Relaxed structures: GeSb4Te7

In GeSb4Te7, one Te atom in 28 (site 1 of 4) was replaced by P, I or Bi. All runs used one cell of 48 atoms, in which the atoms and the lattice relaxed.

P substituting for Te (site 1 of 4) in GeSb4Te7 (P-3m1), 1 in 28, relaxed in rVV10:
{"group": "P3m1", "cell": {"a": 8.694, "c": 23.929}, "sites": [["Ge", "1b", "1/3", "2/3", 0.5033], ["Ge", "3d", 0.3321, 0.166, 0.5002], ["P", "1a", 0, 0, 0.851], ["Sb", "1a", 0, 0, 0.0862], ["Sb", "1a", 0, 0, 0.3429], ["Sb", "1c", "2/3", "1/3", 0.6629], ["Sb", "1c", "2/3", "1/3", 0.9154], ["Sb", "3d", 0.0047, 0.5024, 0.081], ["Sb", "3d", 0.1543, 0.3086, 0.9091], ["Sb", "3d", 0.1666, 0.3332, 0.6584], ["Sb", "3d", 0.5005, 0.0011, 0.3423], ["Te", "1a", 0, 0, 0.5729], ["Te", "1b", "1/3", "2/3", 0.0003], ["Te", "1b", "1/3", "2/3", 0.2707], ["Te", "1b", "1/3", "2/3", 0.7307], ["Te", "1c", "2/3", "1/3", 0.1556], ["Te", "1c", "2/3", "1/3", 0.4294], ["Te", "3d", 0.1667, 0.3335, 0.4291], ["Te", "3d", 0.1675, 0.3349, 0.1565], ["Te", "3d", 0.3275, 0.1638, 0.7324], ["Te", "3d", 0.3327, 0.1663, 0.9991], ["Te", "3d", 0.3338, 0.1669, 0.2701], ["Te", "3d", 0.5006, 0.0012, 0.5734], ["Te", "3d", 0.5017, 0.0035, 0.8412]]}

I substituting for Te (site 1 of 4) in GeSb4Te7 (P-3m1), 1 in 28, relaxed in rVV10:
{"group": "P3m1", "cell": {"a": 8.801, "c": 23.88}, "sites": [["Ge", "1b", "1/3", "2/3", 0.4988], ["Ge", "3d", 0.3339, 0.167, 0.4992], ["I", "1a", 0, 0, 0.8414], ["Sb", "1a", 0, 0, 0.082], ["Sb", "1a", 0, 0, 0.3432], ["Sb", "1c", "2/3", "1/3", 0.6544], ["Sb", "1c", "2/3", "1/3", 0.9144], ["Sb", "3d", 0.0009, 0.5005, 0.3427], ["Sb", "3d", 0.1667, 0.3334, 0.6556], ["Sb", "3d", 0.1726, 0.3452, 0.9211], ["Sb", "3d", 0.5024, 0.0047, 0.0881], ["Te", "1a", 0, 0, 0.5702], ["Te", "1b", "1/3", "2/3", 0.2708], ["Te", "1b", "1/3", "2/3", 0.7271], ["Te", "1b", "1/3", "2/3", 0.9981], ["Te", "1c", "2/3", "1/3", 0.1598], ["Te", "1c", "2/3", "1/3", 0.4267], ["Te", "3d", 0.0007, 0.5004, 0.5698], ["Te", "3d", 0.0039, 0.502, 0.846], ["Te", "3d", 0.1661, 0.3321, 0.1565], ["Te", "3d", 0.1668, 0.3337, 0.427], ["Te", "3d", 0.3322, 0.1661, 0.2711], ["Te", "3d", 0.3351, 0.1675, 0.0011], ["Te", "3d", 0.3368, 0.1684, 0.7261]]}

Bi substituting for Te (site 1 of 4) in GeSb4Te7 (P-3m1), 1 in 28, relaxed in rVV10:
{"group": "P3m1", "cell": {"a": 8.735, "c": 23.989}, "sites": [["Bi", "1a", 0, 0, 0.8354], ["Ge", "1b", "1/3", "2/3", 0.4941], ["Ge", "3d", 0.3346, 0.1673, 0.5012], ["Sb", "1a", 0, 0, 0.0909], ["Sb", "1a", 0, 0, 0.3389], ["Sb", "1c", "2/3", "1/3", 0.6531], ["Sb", "1c", "2/3", "1/3", 0.9232], ["Sb", "3d", 0.0008, 0.5004, 0.0822], ["Sb", "3d", 0.1649, 0.3297, 0.9109], ["Sb", "3d", 0.1665, 0.333, 0.6585], ["Sb", "3d", 0.5003, 0.0007, 0.3431], ["Te", "1a", 0, 0, 0.5724], ["Te", "1b", "1/3", "2/3", 0.0044], ["Te", "1b", "1/3", "2/3", 0.2717], ["Te", "1b", "1/3", "2/3", 0.7301], ["Te", "1c", "2/3", "1/3", 0.1568], ["Te", "1c", "2/3", "1/3", 0.4291], ["Te", "3d", 0.1666, 0.3332, 0.4287], ["Te", "3d", 0.1679, 0.3357, 0.158], ["Te", "3d", 0.3315, 0.1658, 0.0014], ["Te", "3d", 0.3346, 0.1673, 0.7292], ["Te", "3d", 0.3357, 0.1678, 0.2702], ["Te", "3d", 0.5003, 0.0006, 0.5722], ["Te", "3d", 0.5011, 0.0022, 0.8444]]}
